Relaxed structures: KGeVCl6

One point defect at a time was put into KGeVCl6: Cl interstitial; K interstitial. The perfect cell has 27 atoms. Its lattice was held, and the atoms relaxed.

KGeVCl6 (P312), spin-polarized, relaxed in r2SCAN:
{"group": "P312", "cell": {"a": 6.521, "c": 6.827}, "sites": [["Cl", "6l", 0.3757, 0.021, 0.7021], ["Ge", "1d", "1/3", "2/3", 0.5], ["K", "1a", 0, 0, 0], ["V", "1f", "2/3", "1/3", 0.5]]}

KGeVCl6 (P312), spin-polarized, relaxed in r2SCAN+D3(BJ)-ATM:
{"group": "P312", "cell": {"a": 6.502, "c": 6.679}, "sites": [["Cl", "6l", 0.3762, 0.0202, 0.7066], ["Ge", "1d", "1/3", "2/3", 0.5], ["K", "1a", 0, 0, 0], ["V", "1f", "2/3", "1/3", 0.5]]}

A neutral Cl interstitial in KGeVCl6 (P312), 27-atom cell, spin-polarized, relaxed in r2SCAN:
28
Lattice="6.5209 0 6.8272 -3.2605 5.6473 6.8272 -3.2605 -5.6473 6.8272" pbc="T T T"
Cl -0.614 -1.757 4.352
Cl 2.416 0.02 4.698
Cl -1.575 1.786 4.997
K -3.258 -5.511 6.941
K -0.075 -0.075 6.936
Cl -1.918 3.248 8.544
Cl 1.447 2.341 8.56
Cl 0.921 -2.27 8.818
Cl 4.114 0.362 8.817
Cl -2.179 -3.638 9.218
Cl -2.251 -0.069 9.201
Ge 0.022 3.771 10.02
V -0.02 -3.855 10.166
V -3.135 1.909 10.151
V 3.219 1.972 10.167
Ge -3.242 -1.872 10.746
Ge 3.289 -1.881 10.995
Cl 2.066 -4.201 11.19
Cl 1.894 0.336 11.215
Cl -1.186 2.071 11.515
Cl 2.098 3.576 11.525
Cl -0.712 -2.27 11.828
Cl -4.17 0.524 11.813
Cl 3.303 -1.898 13.261
K 0.122 -0.032 13.771
Cl -2.726 0.075 15.377
Cl 1.545 1.942 15.627
Cl 1.223 -1.918 16.034

A neutral Cl interstitial in KGeVCl6 (P312), 27-atom cell, spin-polarized, relaxed in PBEsol:
28
Lattice="6.5076 0 6.7562 -3.2538 5.6358 6.7562 -3.2538 -5.6358 6.7562" pbc="T T T"
Cl -0.631 -1.832 4.342
Cl 2.358 0.042 4.641
Cl -1.55 1.917 4.927
K -3.262 -5.487 6.856
K -0.083 -0.091 6.853
Cl 1.544 2.277 8.478
Cl -2.015 3.181 8.461
Cl 0.943 -2.163 8.859
Cl 4.182 0.293 8.855
Cl -2.309 -0.058 9.039
Cl -2.132 -3.581 9.052
Ge 0.022 3.764 9.952
V -0.039 -3.817 10.087
V -3.142 1.874 10.077
V 3.246 1.969 10.089
Ge -3.235 -1.867 10.504
Ge 3.281 -1.875 10.744
Cl 2.004 -4.133 11.109
Cl 1.966 0.355 11.13
Cl -1.173 2.011 11.388
Cl 2.137 3.603 11.396
Cl -0.844 -2.309 11.686
Cl -4.05 0.428 11.677
Cl 3.297 -1.894 13.061
K 0.139 -0.029 13.616
Cl -2.721 0.194 15.224
Cl 1.442 1.903 15.604
Cl 1.24 -1.974 15.8

A neutral Cl interstitial in KGeVCl6 (P312), 27-atom cell, spin-polarized, relaxed in r2SCAN+D3(BJ)-ATM:
28
Lattice="6.5021 0 6.6787 -3.251 5.631 6.6787 -3.251 -5.631 6.6787" pbc="T T T"
Cl -0.599 -1.713 4.228
Cl 2.428 0.022 4.647
Cl -1.596 1.735 4.917
K -3.244 -5.541 6.813
K -0.038 -0.047 6.81
Cl 1.459 2.384 8.324
Cl -1.882 3.202 8.313
Cl 0.926 -2.296 8.561
Cl 4.072 0.374 8.56
Cl -2.193 -3.623 9.044
Cl -2.234 -0.091 9.032
Ge 0.021 3.761 9.81
V -0.014 -3.851 9.941
V -3.122 1.911 9.931
V 3.2 1.966 9.942
Ge -3.232 -1.867 10.573
Ge 3.277 -1.874 10.724
Cl 2.089 -4.222 10.913
Cl 1.84 0.328 10.931
Cl -1.193 2.082 11.318
Cl 2.083 3.548 11.324
Cl -0.659 -2.26 11.599
Cl -4.182 0.56 11.589
Cl 3.287 -1.886 12.979
K 0.085 -0.015 13.495
Cl -2.766 0.064 14.996
Cl 1.566 1.953 15.227
Cl 1.234 -1.894 15.714

A neutral K interstitial in KGeVCl6 (P312), 27-atom cell, spin-polarized, relaxed in r2SCAN:
{"group": "R32", "cell": {"a": 11.295, "c": 20.481}, "sites": [["Cl", "18f", 0.0812, 0.2169, 0.9297], ["Cl", "18f", 0.0899, 0.2325, 0.2597], ["Cl", "18f", 0.1059, 0.226, 0.6037], ["Ge", "3a", 0, 0, 0], ["Ge", "6c", 0, 0, 0.321], ["K", "3b", 0, 0, 0.5], ["K", "9e", 0, 0.6484, 0.5], ["V", "9d", 0, 0.3298, 0]]}

A neutral K interstitial in KGeVCl6 (P312), 27-atom cell, spin-polarized, relaxed in PBEsol:
{"group": "R32", "cell": {"a": 11.272, "c": 20.269}, "sites": [["Cl", "18f", 0.0787, 0.2179, 0.9299], ["Cl", "18f", 0.0912, 0.2337, 0.2606], ["Cl", "18f", 0.1023, 0.2243, 0.605], ["Ge", "3a", 0, 0, 0], ["Ge", "6c", 0, 0, 0.3203], ["K", "3b", 0, 0, 0.5], ["K", "9e", 0, 0.646, 0.5], ["V", "9d", 0, 0.3312, 0]]}

A neutral K interstitial in KGeVCl6 (P312), 27-atom cell, spin-polarized, relaxed in r2SCAN+D3(BJ)-ATM:
{"group": "R32", "cell": {"a": 11.262, "c": 20.036}, "sites": [["Cl", "18f", 0.074, 0.2128, 0.9264], ["Cl", "18f", 0.0909, 0.2403, 0.256], ["Cl", "18f", 0.1105, 0.2227, 0.6075], ["Ge", "3a", 0, 0, 0], ["Ge", "6c", 0, 0, 0.3168], ["K", "3b", 0, 0, 0.5], ["K", "9e", 0, 0.6487, 0.5], ["V", "9d", 0, 0.3295, 0]]}
